Relaxed structures: Ru3Pt

In Ru3Pt, every Pt atom was replaced by Cu or Ir. Each began in the structure of Ru3Pt, and the atoms and the lattice relaxed within its symmetry.

Ru3Pt (Pmm2), relaxed in r2SCAN+rVV10 (VASP):
{"group": "Pmm2", "cell": {"a": 2.726, "b": 4.315, "c": 4.712}, "sites": [["Pt", "1b", 0, 0.5, 0.8362], ["Ru", "1a", 0, 0, 0.1703], ["Ru", "1c", 0.5, 0, 0.6594], ["Ru", "1d", 0.5, 0.5, 0.3342]]}

Ru3Cu (Pmm2), relaxed in r2SCAN+rVV10 (VASP):
{"group": "Pmm2", "cell": {"a": 2.695, "b": 4.209, "c": 4.61}, "sites": [["Cu", "1b", 0, 0.5, 0.8359], ["Ru", "1a", 0, 0, 0.1549], ["Ru", "1c", 0.5, 0, 0.6681], ["Ru", "1d", 0.5, 0.5, 0.3411]]}

Ru3Ir (Pmm2), relaxed in r2SCAN+rVV10 (VASP):
{"group": "Pmm2", "cell": {"a": 2.707, "b": 4.282, "c": 4.697}, "sites": [["Ir", "1b", 0, 0.5, 0.8335], ["Ru", "1a", 0, 0, 0.1686], ["Ru", "1c", 0.5, 0, 0.6642], ["Ru", "1d", 0.5, 0.5, 0.3337]]}

Ru3Cu (Pmm2), held on the lattice of Ru3Pt, relaxed in r2SCAN (VASP):
{"group": "Pmm2", "cell": {"a": 2.734, "b": 4.328, "c": 4.726}, "sites": [["Cu", "1b", 0, 0.5, 0.8368], ["Ru", "1a", 0, 0, 0.1541], ["Ru", "1c", 0.5, 0, 0.6661], ["Ru", "1d", 0.5, 0.5, 0.343]]}

Ru3Cu (Pmm2), held on the lattice of Ru3Pt, relaxed in PBEsol (VASP):
{"group": "Pmm2", "cell": {"a": 2.716, "b": 4.305, "c": 4.695}, "sites": [["Cu", "1b", 0, 0.5, 0.837], ["Ru", "1a", 0, 0, 0.1555], ["Ru", "1c", 0.5, 0, 0.6657], ["Ru", "1d", 0.5, 0.5, 0.3418]]}

Ru3Cu (Pmm2), held on the lattice of Ru3Pt, relaxed in r2SCAN+rVV10 (VASP):
{"group": "Pmm2", "cell": {"a": 2.726, "b": 4.315, "c": 4.712}, "sites": [["Cu", "1b", 0, 0.5, 0.8368], ["Ru", "1a", 0, 0, 0.1543], ["Ru", "1c", 0.5, 0, 0.666], ["Ru", "1d", 0.5, 0.5, 0.3429]]}
